Relaxed structures: GaSb

Biaxial strain was applied to GaSb in the (001) plane. Positive strain is tensile. The atoms and the rest of the lattice relaxed, so that the only stress is the imposed one.

GaSb (F-43m), relaxed in PBE+SOC (VASP):
{"group": "F-43m", "cell": {"a": 6.218}, "sites": [["Ga", "4a", 0, 0, 0], ["Sb", "4d", 0.25, 0.25, 0.75]]}

GaSb (F-43m), -2% biaxial strain in the (001) plane, relaxed in PBEsol (Quantum ESPRESSO):
{"group": "I-4m2", "cell": {"a": 4.233, "c": 6.213}, "sites": [["Ga", "2a", 0, 0, 0], ["Sb", "2c", 0, 0.5, 0.25]]}

GaSb (F-43m), -2% biaxial strain in the (001) plane, relaxed in PBE+SOC (VASP):
{"group": "I-4m2", "cell": {"a": 4.309, "c": 6.323}, "sites": [["Ga", "2a", 0, 0, 0], ["Sb", "2c", 0, 0.5, 0.25]]}

GaSb (F-43m), -2% biaxial strain in the (001) plane, relaxed in PBE (CP2K):
{"group": "I-4m2", "cell": {"a": 4.321, "c": 6.339}, "sites": [["Ga", "2a", 0, 0, 0], ["Sb", "2c", 0, 0.5, 0.25]]}

GaSb (F-43m), -1% biaxial strain in the (001) plane, relaxed in PBEsol (Quantum ESPRESSO):
{"group": "I-4m2", "cell": {"a": 4.277, "c": 6.159}, "sites": [["Ga", "2a", 0, 0, 0], ["Sb", "2c", 0, 0.5, 0.25]]}

GaSb (F-43m), -1% biaxial strain in the (001) plane, relaxed in PBE+SOC (VASP):
{"group": "I-4m2", "cell": {"a": 4.353, "c": 6.271}, "sites": [["Ga", "2a", 0, 0, 0], ["Sb", "2c", 0, 0.5, 0.25]]}

GaSb (F-43m), -1% biaxial strain in the (001) plane, relaxed in PBE (CP2K):
{"group": "I-4m2", "cell": {"a": 4.365, "c": 6.287}, "sites": [["Ga", "2a", 0, 0, 0], ["Sb", "2c", 0, 0.5, 0.25]]}

GaSb (F-43m), +1% biaxial strain in the (001) plane, relaxed in PBEsol (Quantum ESPRESSO):
{"group": "I-4m2", "cell": {"a": 4.363, "c": 6.053}, "sites": [["Ga", "2a", 0, 0, 0], ["Sb", "2d", 0, 0.5, 0.75]]}

GaSb (F-43m), +1% biaxial strain in the (001) plane, relaxed in PBE+SOC (VASP):
{"group": "I-4m2", "cell": {"a": 4.441, "c": 6.163}, "sites": [["Ga", "2a", 0, 0, 0], ["Sb", "2c", 0, 0.5, 0.25]]}

GaSb (F-43m), +1% biaxial strain in the (001) plane, relaxed in PBE (CP2K):
{"group": "I-4m2", "cell": {"a": 4.453, "c": 6.179}, "sites": [["Ga", "2a", 0, 0, 0], ["Sb", "2c", 0, 0.5, 0.25]]}

GaSb (F-43m), +2% biaxial strain in the (001) plane, relaxed in PBEsol (Quantum ESPRESSO):
{"group": "I-4m2", "cell": {"a": 4.406, "c": 5.994}, "sites": [["Ga", "2a", 0, 0, 0], ["Sb", "2c", 0, 0.5, 0.25]]}

GaSb (F-43m), +2% biaxial strain in the (001) plane, relaxed in PBE+SOC (VASP):
{"group": "I-4m2", "cell": {"a": 4.485, "c": 6.11}, "sites": [["Ga", "2a", 0, 0, 0], ["Sb", "2c", 0, 0.5, 0.25]]}

GaSb (F-43m), +2% biaxial strain in the (001) plane, relaxed in PBE (CP2K):
{"group": "I-4m2", "cell": {"a": 4.497, "c": 6.126}, "sites": [["Ga", "2a", 0, 0, 0], ["Sb", "2c", 0, 0.5, 0.25]]}

GaSb (F-43m), +2% biaxial strain in the (001) plane, other dimensions held, relaxed in PBEsol (Quantum ESPRESSO):
{"group": "I-4m2", "cell": {"a": 4.406, "c": 6.109}, "sites": [["Ga", "2a", 0, 0, 0], ["Sb", "2c", 0, 0.5, 0.25]]}

GaSb (F-43m), +2% biaxial strain in the (001) plane, other dimensions held, relaxed in PBE+SOC (VASP):
{"group": "I-4m2", "cell": {"a": 4.485, "c": 6.218}, "sites": [["Ga", "2a", 0, 0, 0], ["Sb", "2c", 0, 0.5, 0.25]]}

GaSb (F-43m), +2% biaxial strain in the (001) plane, other dimensions held, relaxed in PBE (CP2K):
{"group": "I-4m2", "cell": {"a": 4.497, "c": 6.235}, "sites": [["Ga", "2a", 0, 0, 0], ["Sb", "2c", 0, 0.5, 0.25]]}
